Relaxed structures: Al3As2Sb

One point defect at a time was put into Al3As2Sb: As vacancy (site 3 of 4); Sb-on-As antisite (site 3 of 4); Sb vacancy (site 1 of 2). The perfect cell has 48 atoms. Its lattice was held, and the atoms relaxed.

Al3As2Sb (Pm), relaxed in HSE06:
{"group": "Pm", "cell": {"a": 7.166, "b": 4.13, "c": 10.115, "beta": 90.05}, "sites": [["Al", "1a", 0.0162, 0, 0.9859], ["Al", "1a", 0.3194, 0, 0.3281], ["Al", "1a", 0.6643, 0, 0.6846], ["Al", "1b", 0.1688, 0.5, 0.6626], ["Al", "1b", 0.4835, 0.5, 0.0003], ["Al", "1b", 0.8493, 0.5, 0.3384], ["As", "1a", 0.0055, 0, 0.7423], ["As", "1a", 0.3302, 0, 0.0828], ["As", "1b", 0.1723, 0.5, 0.4167], ["As", "1b", 0.4934, 0.5, 0.7565], ["Sb", "1a", 0.6623, 0, 0.4239], ["Sb", "1b", 0.835, 0.5, 0.0778]]}

A neutral As vacancy (site 3 of 4) in Al3As2Sb (Pm), 48-atom cell, spin-polarized, relaxed in HSE06:
47
Lattice="-7.1656 8.2602 -0.0034 -7.1656 -8.2602 -0.0034 7.1704 0 10.1186" pbc="T T T"
Al -7.072 -4.132 0.098
Al -7.051 0 0.11
Al -7.072 4.132 0.098
Al 0.022 0 0.857
As -10.726 -2.066 2.403
As -10.726 2.066 2.403
As -3.685 -2.099 2.459
As -3.685 2.099 2.459
As -7.135 -4.16 2.57
As -7.121 0 2.582
As -7.135 4.16 2.57
Al -2.393 0 2.96
Al -2.401 -4.112 3.212
Al -9.54 0 3.187
Al -2.401 4.112 3.212
Al -5.86 -6.183 3.315
Al -5.86 6.183 3.315
Al -5.978 -2.076 3.43
Al -5.978 2.076 3.43
Sb -2.419 0 5.675
As 1.228 -2.03 5.816
Sb -9.564 0 5.833
As 1.228 2.03 5.816
Sb -2.387 -4.175 5.864
As -5.93 -2.057 5.918
As -5.93 2.057 5.918
Sb -2.387 4.175 5.864
Al -1.09 -2.036 6.626
Al -1.09 2.036 6.626
Al -1.049 -6.242 6.806
Al -4.876 -4.144 6.753
Al -4.86 0 6.845
Al 2.302 0 6.778
Al -4.876 4.144 6.753
Al -1.049 6.242 6.806
As 2.357 -4.132 9.242
As 2.357 4.132 9.242
Sb -1.186 -2.054 9.269
As 2.376 0 9.267
Sb -1.186 2.054 9.269
As -4.964 0 9.379
Sb -1.136 -6.309 9.482
Sb -1.136 6.309 9.482
Al -3.715 -2.027 10.047
Al -3.715 2.027 10.047
Al 3.464 -2.089 10.108
Al 3.464 2.089 10.108

A neutral As vacancy (site 3 of 4) in Al3As2Sb (Pm), 48-atom cell, spin-polarized, relaxed in PBEsol:
47
Lattice="-7.1449 8.2557 0.0028 -7.1449 -8.2557 0.0028 7.1409 0 10.0926" pbc="T T T"
Al -7.045 -4.128 0.109
Al -7.022 0 0.118
Al -7.045 4.128 0.109
Al 0.105 0 0.992
As -10.73 -2.057 2.4
As -10.73 2.057 2.4
As -3.658 -2.088 2.461
As -3.658 2.088 2.461
As -7.119 -4.14 2.574
As -7.105 0 2.585
As -7.119 4.14 2.574
Al -2.36 0 3.008
Al -5.927 -6.238 3.24
Al -2.405 -4.129 3.205
Al -9.529 0 3.171
Al -2.405 4.129 3.205
Al -5.927 6.238 3.24
Al -5.955 -2.064 3.432
Al -5.955 2.064 3.432
Sb -2.428 0 5.694
As 1.217 -2.019 5.754
Sb -9.545 0 5.821
As 1.217 2.019 5.754
Sb -2.38 -4.185 5.862
As -5.91 -2.057 5.914
As -5.91 2.057 5.914
Sb -2.38 4.185 5.862
Al -1.08 -2.04 6.608
Al -1.08 2.04 6.608
Al -4.875 -4.16 6.728
Al 2.275 0 6.746
Al -4.875 4.16 6.728
Al -1.042 -6.254 6.814
Al -1.042 6.254 6.814
Al -4.867 0 6.856
As 2.348 -4.117 9.211
Sb -1.191 -2.055 9.246
As 2.366 0 9.236
Sb -1.191 2.055 9.246
As 2.348 4.117 9.211
As -4.979 0 9.378
Sb -1.108 -6.343 9.501
Sb -1.108 6.343 9.501
Al -3.718 -2.03 10.021
Al -3.718 2.03 10.021
Al 3.458 -2.079 10.083
Al 3.458 2.079 10.083

A neutral As vacancy (site 3 of 4) in Al3As2Sb (Pm), 48-atom cell, spin-polarized, relaxed in r2SCAN:
47
Lattice="-7.1584 8.27 0.0072 -7.1584 -8.27 0.0072 7.1482 0 10.105" pbc="T T T"
Al -7.06 -4.136 0.114
Al -7.04 0 0.123
Al -7.06 4.136 0.114
Al 0.049 0 0.861
As -10.725 -2.068 2.419
As -10.725 2.068 2.419
As -3.689 -2.103 2.463
As -3.689 2.103 2.463
As -7.131 -4.163 2.583
As -7.118 0 2.593
As -7.131 4.163 2.583
Al -2.42 0 2.985
Al -2.405 -4.121 3.211
Al -9.537 0 3.194
Al -2.405 4.121 3.211
Al -5.875 -6.207 3.308
Al -5.875 6.207 3.308
Al -5.979 -2.078 3.44
Al -5.979 2.078 3.44
Sb -2.427 0 5.691
As 1.219 -2.031 5.803
Sb -9.564 0 5.843
As 1.219 2.031 5.803
Sb -2.394 -4.179 5.865
As -5.932 -2.061 5.926
As -5.932 2.061 5.926
Sb -2.394 4.179 5.865
Al -1.091 -2.042 6.624
Al -1.091 2.042 6.624
Al -1.056 -6.25 6.804
Al -4.883 -4.152 6.758
Al 2.285 0 6.769
Al -4.883 4.152 6.758
Al -1.056 6.25 6.804
Al -4.871 0 6.854
As 2.343 -4.135 9.235
As 2.343 4.135 9.235
Sb -1.195 -2.058 9.268
As 2.359 0 9.258
Sb -1.195 2.058 9.268
As -4.958 0 9.382
Sb -1.145 -6.316 9.483
Sb -1.145 6.316 9.483
Al 3.444 -2.089 10.1
Al -3.722 -2.034 10.051
Al -3.722 2.034 10.051
Al 3.444 2.089 10.1

A neutral Sb-on-As antisite (site 3 of 4) in Al3As2Sb (Pm), 48-atom cell, relaxed in HSE06:
48
Lattice="-7.1656 8.2602 -0.0034 -7.1656 -8.2602 -0.0034 7.1704 0 10.1186" pbc="T T T"
Al -10.86 -2.065 0.001
Al -10.86 2.065 0.001
Al -7.047 -4.132 0.141
Al -7.054 0 0.14
Al -7.047 4.132 0.141
As -10.756 -2.084 2.464
As -3.672 -2.081 2.455
As -10.756 2.084 2.464
As -3.672 2.081 2.455
As -7.125 -4.111 2.604
As -7.133 0 2.603
Sb 0.041 0 2.607
As -7.125 4.111 2.604
Al -2.393 -4.109 3.186
Al -9.566 0 3.196
Al -2.539 0 3.212
Al -2.393 4.109 3.186
Al -5.979 -2.059 3.41
Al -5.979 2.059 3.41
Al -5.88 -6.089 3.459
Al -5.88 6.089 3.459
Sb -2.425 -4.116 5.816
Sb -9.58 0 5.827
Sb -2.423 0 5.838
Sb -2.425 4.116 5.816
As -5.932 -2.062 5.897
As 1.255 -2.087 5.938
As -5.932 2.062 5.897
As 1.255 2.087 5.938
Al -1.085 -6.178 6.671
Al -1.073 -2.067 6.69
Al -1.073 2.067 6.69
Al -1.085 6.178 6.671
Al -4.869 -4.11 6.816
Al -4.869 0 6.79
Al 2.298 0 6.799
Al -4.869 4.11 6.816
Sb -1.195 -6.171 9.297
As 2.374 -4.139 9.292
Sb -1.175 -2.067 9.326
As -4.764 0 9.253
As 2.365 0 9.277
Sb -1.175 2.067 9.326
As 2.374 4.139 9.292
Sb -1.195 6.171 9.297
Al 3.461 -2.062 10.11
Al -7.043 0 10.108
Al 3.461 2.062 10.11

A neutral Sb-on-As antisite (site 3 of 4) in Al3As2Sb (Pm), 48-atom cell, relaxed in PBEsol:
48
Lattice="-7.1449 8.2557 0.0028 -7.1449 -8.2557 0.0028 7.1409 0 10.0926" pbc="T T T"
Al -10.831 -2.064 0.009
Al -10.831 2.064 0.009
Al -7.025 -4.13 0.153
Al -7.032 0 0.151
Al -7.025 4.13 0.153
As -3.668 -2.081 2.449
As -3.668 2.081 2.449
As -10.726 -2.082 2.467
As -10.726 2.082 2.467
As -7.105 -4.11 2.612
As -7.113 0 2.611
Sb 0.041 0 2.609
As -7.105 4.11 2.612
Al -2.39 -4.104 3.174
Al -9.542 0 3.193
Al -2.54 0 3.2
Al -2.39 4.104 3.174
Al -5.966 -2.058 3.411
Al -5.966 2.058 3.411
Al -5.862 -6.084 3.462
Al -5.862 6.084 3.462
Sb -2.428 -4.113 5.802
Sb -9.559 0 5.822
Sb -2.423 0 5.824
Sb -2.428 4.113 5.802
As -5.914 -2.06 5.891
As 1.252 -2.087 5.928
As -5.914 2.06 5.891
As 1.252 2.087 5.928
Al -1.086 -6.173 6.656
Al -1.073 -2.066 6.675
Al -1.073 2.066 6.675
Al -1.086 6.173 6.656
Al -4.863 -4.106 6.81
Al -4.862 0 6.783
Al 2.283 0 6.785
Al -4.863 4.106 6.81
As -4.756 0 9.238
Sb -1.201 -6.166 9.28
As 2.36 -4.138 9.272
Sb -1.179 -2.066 9.309
As 2.349 0 9.255
Sb -1.179 2.066 9.309
As 2.36 4.138 9.272
Sb -1.201 6.166 9.28
Al 3.438 -2.061 10.083
Al -7.03 0 10.097
Al 3.438 2.061 10.083

A neutral Sb-on-As antisite (site 3 of 4) in Al3As2Sb (Pm), 48-atom cell, relaxed in r2SCAN:
48
Lattice="-7.1584 8.27 0.0072 -7.1584 -8.27 0.0072 7.1482 0 10.105" pbc="T T T"
Al -10.852 -2.068 0.017
Al -10.852 2.068 0.017
Al -7.039 -4.137 0.153
Al -7.045 0 0.153
Al -7.039 4.137 0.153
As -10.749 -2.087 2.478
As -3.674 -2.084 2.458
As -10.749 2.087 2.478
As -3.674 2.084 2.458
As -7.12 -4.116 2.615
As -7.128 0 2.614
Sb 0.038 0 2.609
As -7.12 4.116 2.615
Al -2.395 -4.113 3.186
Al -9.562 0 3.206
Al -2.545 0 3.212
Al -2.395 4.113 3.186
Al -5.978 -2.062 3.419
Al -5.978 2.062 3.419
Al -5.878 -6.094 3.469
Al -5.878 6.094 3.469
Sb -2.432 -4.12 5.816
Sb -9.58 0 5.838
Sb -2.43 0 5.839
Sb -2.432 4.12 5.816
As -5.933 -2.064 5.905
As 1.247 -2.091 5.936
As -5.933 2.064 5.905
As 1.247 2.091 5.936
Al -1.092 -6.186 6.669
Al -1.078 -2.069 6.688
Al -1.078 2.069 6.688
Al -1.092 6.186 6.669
Al -4.875 -4.114 6.822
Al -4.875 0 6.796
Al 2.285 0 6.795
Al -4.875 4.114 6.822
Sb -1.209 -6.178 9.296
As 2.357 -4.145 9.286
Sb -1.188 -2.069 9.326
As -4.774 0 9.258
As 2.348 0 9.272
Sb -1.188 2.069 9.326
As 2.357 4.145 9.286
Sb -1.209 6.178 9.296
Al 3.439 -2.065 10.102
Al -7.05 0 10.115
Al 3.439 2.065 10.102

A neutral Sb vacancy (site 1 of 2) in Al3As2Sb (Pm), 48-atom cell, spin-polarized, relaxed in HSE06:
47
Lattice="-7.1656 8.2602 -0.0034 -7.1656 -8.2602 -0.0034 7.1704 0 10.1186" pbc="T T T"
Al -3.673 -2.104 0.003
Al -10.838 -2.026 0
Al -7.079 -7.625 0.064
Al -7.079 -4.766 0.064
Al -7.099 -0.141 0.123
Al -4.109 2.065 0.11
Al -7.099 4.271 0.123
As -10.805 2.065 2.44
As -7.119 -4.176 2.53
As -3.618 -2.087 2.471
As -10.784 -2.043 2.468
As 0.046 0.046 2.533
As -3.589 2.065 2.478
As -7.123 -0.019 2.589
As -7.123 4.149 2.589
Al -2.398 -4.162 3.209
Al -9.564 0.032 3.206
Al -2.361 -0.035 3.189
Al -2.361 4.165 3.189
Al -5.969 -6.195 3.432
Al -5.962 -2.102 3.378
Al -5.98 2.065 3.403
Al -5.962 6.232 3.378
Sb -2.388 -0.016 5.835
Sb -2.388 4.146 5.835
Sb -2.376 -4.18 5.862
As -5.927 -2.065 5.879
As 1.238 -2.065 5.882
Sb -9.542 0.05 5.859
As -5.939 2.065 5.9
As 1.247 2.065 5.915
Al -1.068 -2.095 6.726
Al -1.067 2.065 6.699
Al -1.068 6.225 6.726
Al -4.856 -4.125 6.756
Al -4.854 0.008 6.773
Al 2.31 -0.005 6.76
Al -4.854 4.122 6.773
Al -1.033 -6.195 6.916
As 2.35 -4.165 9.256
As 2.354 -0.053 9.258
As -4.816 0.035 9.253
Sb -1.13 2.065 9.342
As 2.354 4.183 9.258
Sb -1.131 -2.378 9.364
Sb -1.131 6.509 9.364
Al -3.659 2.065 10.073

A neutral Sb vacancy (site 1 of 2) in Al3As2Sb (Pm), 48-atom cell, spin-polarized, relaxed in PBEsol:
47
Lattice="-7.1449 8.2557 0.0028 -7.1449 -8.2557 0.0028 7.1409 0 10.0926" pbc="T T T"
Al -7.096 -7.621 0.03
Al -7.096 -4.763 0.03
Al -3.672 -2.116 0.008
Al -10.816 -2.012 0.011
Al -7.068 -0.13 0.138
Al -4.032 2.064 0.096
Al -7.068 4.258 0.138
As -3.638 -6.192 2.441
As -7.108 -4.179 2.502
As -3.611 -2.095 2.476
As -10.755 -2.033 2.479
As 0.036 0.051 2.5
As -3.585 2.064 2.483
As -7.104 -0.018 2.601
As -7.104 4.146 2.601
Al -2.392 -4.17 3.217
Al -9.537 0.042 3.22
Al -2.36 -0.034 3.173
Al -2.36 4.162 3.173
Al -5.964 -6.192 3.423
Al -5.953 -2.109 3.369
Al -5.969 2.064 3.41
Al -5.953 6.237 3.369
Sb -2.385 -0.014 5.816
Sb -2.385 4.142 5.816
Sb -2.353 -4.206 5.881
As -5.909 -2.069 5.865
As 1.236 -2.059 5.862
Sb -9.498 0.078 5.884
As -5.941 2.064 5.91
As 1.248 2.064 5.898
Al -4.839 -4.121 6.749
Al -1.067 -2.09 6.708
Al 2.306 -0.007 6.746
Al -1.063 2.064 6.683
Al -1.067 6.218 6.708
Al -4.846 0.007 6.756
Al -4.846 4.12 6.756
Al -1.01 -6.192 7.028
As 2.314 -4.165 9.227
As 2.35 -0.054 9.239
As -4.831 0.037 9.23
As 2.35 4.181 9.239
Sb -1.137 -2.362 9.346
Sb -1.142 2.064 9.325
Sb -1.137 6.49 9.346
Al -3.673 2.064 10.052

A neutral Sb vacancy (site 1 of 2) in Al3As2Sb (Pm), 48-atom cell, spin-polarized, relaxed in r2SCAN:
47
Lattice="-7.1584 8.27 0.0072 -7.1584 -8.27 0.0072 7.1482 0 10.105" pbc="T T T"
Al -3.677 -2.11 0.008
Al -10.835 -2.025 0.015
Al -7.081 -7.64 0.07
Al -7.081 -4.765 0.07
Al -7.086 -0.134 0.139
Al -4.079 2.068 0.108
Al -7.086 4.269 0.139
As -3.639 -6.203 2.449
As -7.117 -4.183 2.54
As -3.62 -2.09 2.475
As -10.778 -2.045 2.483
As 0.041 0.048 2.533
As -3.59 2.068 2.479
As -7.119 -0.019 2.603
As -7.119 4.154 2.603
Al -2.401 -4.167 3.212
Al -9.559 0.032 3.219
Al -2.365 -0.034 3.187
Al -2.365 4.169 3.187
Al -5.968 -6.203 3.441
Al -5.961 -2.106 3.385
Al -5.979 2.068 3.414
Al -5.961 6.241 3.385
Sb -2.396 -0.015 5.834
Sb -2.396 4.15 5.834
Sb -2.382 -4.186 5.867
As -5.928 -2.069 5.886
As 1.231 -2.066 5.878
Sb -9.54 0.051 5.875
As -5.941 2.068 5.909
As 1.24 2.068 5.912
Al -1.073 -2.095 6.722
Al -1.073 2.068 6.696
Al -1.073 6.23 6.722
Al -4.862 -4.13 6.765
Al -4.86 0.007 6.779
Al 2.297 -0.005 6.757
Al -4.86 4.128 6.779
Al -1.036 -6.203 6.92
As 2.329 -4.172 9.25
As -4.83 0.037 9.257
As 2.342 -0.049 9.254
Sb -1.146 2.068 9.34
As 2.342 4.184 9.254
Sb -1.146 -2.368 9.363
Sb -1.146 6.503 9.363
Al -3.675 2.068 10.078
